Relaxed structures: Sn2S2SeTe

One point defect at a time was put into Sn2S2SeTe: Sn vacancy (next to 3 S and 3 Se); Te vacancy. The perfect cell has 24 atoms. Its lattice was held, and the atoms relaxed.

Sn2S2SeTe (P3m1), relaxed in r2SCAN+D3(BJ) (VASP):
{"group": "P3m1", "cell": {"a": 3.806, "c": 12.373}, "sites": [["S", "1b", "1/3", "2/3", 0.7428], ["S", "1c", "2/3", "1/3", 0.2601], ["Se", "1a", 0, 0, 0.5028], ["Sn", "1b", "1/3", "2/3", 0.376], ["Sn", "1c", "2/3", "1/3", 0.8582], ["Te", "1a", 0, 0, 0.01]]}

Sn2S2SeTe (P3m1), relaxed in PBE+D3 (CP2K):
{"group": "P3m1", "cell": {"a": 3.861, "c": 12.059}, "sites": [["S", "1b", "1/3", "2/3", 0.7472], ["S", "1c", "2/3", "1/3", 0.2622], ["Se", "1a", 0, 0, 0.4927], ["Sn", "1b", "1/3", "2/3", 0.1415], ["Sn", "1c", "2/3", "1/3", 0.6249], ["Te", "1a", 0, 0, 0.9815]]}

A neutral Sn vacancy (next to 3 S and 3 Se) in Sn2S2SeTe (P3m1), 24-atom cell, relaxed in r2SCAN+D3(BJ) (VASP):
23
Lattice="3.8063 6.5926 0 3.8063 -6.5926 0 0 0 -12.3728" pbc="T T T"
Te 5.829 3.063 -12.22
Te 3.734 -5.767 -12.021
Te 2.04 3.173 -10.54
S 4.046 -2.385 -9.326
S 3.73 4.367 -9.325
S 2.107 1.198 -9.193
S 5.766 1.088 -9.112
Sn 5.848 -1.047 -7.609
Sn 3.736 -4.46 -7.52
Sn 3.937 2.012 -7.481
Se 0.296 -0.131 -6.366
Se 1.898 -3.169 -6.259
Se 3.75 -0.26 -6.318
Se 1.952 3.266 -6.177
S 3.668 -4.505 -3.458
S 5.725 -0.998 -3.457
S 3.538 2.284 -3.364
S 1.824 -1.204 -3.164
Sn 5.471 1.148 -2.157
Sn 1.717 1.034 -2.006
Sn 3.871 -2.246 -1.853
Sn 3.594 4.433 -1.834
Te 3.68 0.121 -0.041

A neutral Sn vacancy (next to 3 S and 3 Se) in Sn2S2SeTe (P3m1), 24-atom cell, relaxed in PBE+D3(BJ) (VASP):
23
Lattice="3.8046 6.5897 0 3.8046 -6.5897 0 0 0 -11.9648" pbc="T T T"
Te 3.692 0.164 -11.876
Te 5.814 3.09 -11.702
Te 3.697 -5.838 -11.577
Te 2.036 3.076 -10.343
S 4.047 -2.371 -9.103
S 3.749 4.289 -9.116
S 1.992 1.133 -8.867
S 5.703 1.076 -8.882
Sn 5.84 -1.084 -7.411
Sn 3.715 -4.447 -7.298
Sn 3.89 1.984 -7.21
Se 0.329 -0.162 -6.147
Se 1.866 -3.12 -6.013
Se 3.765 -0.302 -6
Se 1.923 3.265 -5.889
S 3.694 -4.419 -3.414
S 5.735 -1.011 -3.362
S 3.604 2.338 -3.311
S 1.841 -1.165 -3.104
Sn 5.514 1.172 -2.08
Sn 1.757 1.095 -1.941
Sn 3.867 -2.214 -1.771
Sn 3.651 4.465 -1.707

A neutral Sn vacancy (next to 3 S and 3 Se) in Sn2S2SeTe (P3m1), 24-atom cell, relaxed in PBE+D3 (CP2K):
23
Lattice="3.8611 6.6876 0 3.8611 -6.6876 0 0 0 -12.0591" pbc="T T T"
Te 3.827 0.097 -11.989
Te 5.925 3.094 -11.822
Te 3.766 -5.937 -11.638
Te 2.064 3.164 -10.398
S 3.802 4.391 -9.159
S 4.095 -2.406 -9.148
S 5.825 1.1 -8.924
S 2.1 1.166 -8.946
Sn 5.89 -1.08 -7.43
Sn 3.799 -4.539 -7.322
Sn 3.987 2.072 -7.264
Se 0.265 -0.163 -6.119
Se 3.78 -0.245 -6.064
Se 1.951 -3.166 -6.041
Se 1.968 3.318 -5.925
S 3.737 -4.485 -3.448
S 5.775 -1.079 -3.413
S 3.677 2.347 -3.373
S 1.804 -1.155 -3.162
Sn 5.591 1.159 -2.136
Sn 3.83 -2.232 -1.865
Sn 1.791 1.117 -1.931
Sn 3.686 4.491 -1.771

A neutral Te vacancy in Sn2S2SeTe (P3m1), 24-atom cell, relaxed in r2SCAN+D3(BJ) (VASP):
{"group": "P3m1", "cell": {"a": 7.613, "c": 12.373}, "sites": [["S", "1b", "1/3", "2/3", 0.739], ["S", "1c", "2/3", "1/3", 0.2501], ["S", "3d", 0.1649, 0.3297, 0.2591], ["S", "3d", 0.3301, 0.1651, 0.7426], ["Se", "1a", 0, 0, 0.4982], ["Se", "3d", 0.5014, 0.0027, 0.4991], ["Sn", "1b", "1/3", "2/3", 0.1499], ["Sn", "1c", "2/3", "1/3", 0.6285], ["Sn", "3d", 0.1665, 0.3329, 0.6249], ["Sn", "3d", 0.3373, 0.1687, 0.1388], ["Te", "3d", 0.0172, 0.5086, 0.9865]]}

A neutral Te vacancy in Sn2S2SeTe (P3m1), 24-atom cell, relaxed in PBE+D3(BJ) (VASP):
{"group": "P3m1", "cell": {"a": 7.609, "c": 11.965}, "sites": [["S", "1b", "1/3", "2/3", 0.7414], ["S", "1c", "2/3", "1/3", 0.2447], ["S", "3d", 0.1622, 0.3244, 0.2688], ["S", "3d", 0.3267, 0.1634, 0.7514], ["Se", "1a", 0, 0, 0.4915], ["Se", "3d", 0.5035, 0.0071, 0.494], ["Sn", "1b", "1/3", "2/3", 0.1704], ["Sn", "1c", "2/3", "1/3", 0.6339], ["Sn", "3d", 0.1662, 0.3323, 0.6243], ["Sn", "3d", 0.3298, 0.1649, 0.1334], ["Te", "3d", 0.0426, 0.5213, 0.9739]]}

A neutral Te vacancy in Sn2S2SeTe (P3m1), 24-atom cell, relaxed in PBE+D3 (CP2K):
{"group": "P3m1", "cell": {"a": 7.722, "c": 12.059}, "sites": [["S", "1a", 0, 0, 0.246], ["S", "1c", "2/3", "1/3", 0.7414], ["S", "3d", 0.009, 0.5045, 0.2677], ["S", "3d", 0.1695, 0.339, 0.7512], ["Se", "1b", "1/3", "2/3", 0.4926], ["Se", "3d", 0.3269, 0.1635, 0.4948], ["Sn", "1a", 0, 0, 0.6333], ["Sn", "1c", "2/3", "1/3", 0.1708], ["Sn", "3d", 0.0006, 0.5003, 0.6242], ["Sn", "3d", 0.1669, 0.3338, 0.1334], ["Te", "3d", 0.3759, 0.188, 0.9737]]}
